Relaxed structures: Sc4InN5

In Sc4InN5, a fraction x of the In atoms was replaced by Al. Every composition used one cell of 20 atoms with 2 of these sites, and the atoms and the lattice relaxed.

Sc4AlN5 (C2/m), relaxed in LDA (VASP):
{"group": "C2/m", "cell": {"a": 5.348, "b": 3.089, "c": 12.674, "beta": 98.07}, "sites": [["Al", "2a", 0, 0, 0], ["N", "2d", 0, 0.5, 0.5], ["N", "4i", 0.0981, 0, 0.2943], ["N", "4i", 0.1962, 0.5, 0.0887], ["Sc", "4i", 0.1027, 0.5, 0.8086], ["Sc", "4i", 0.2009, 0, 0.6028]]}
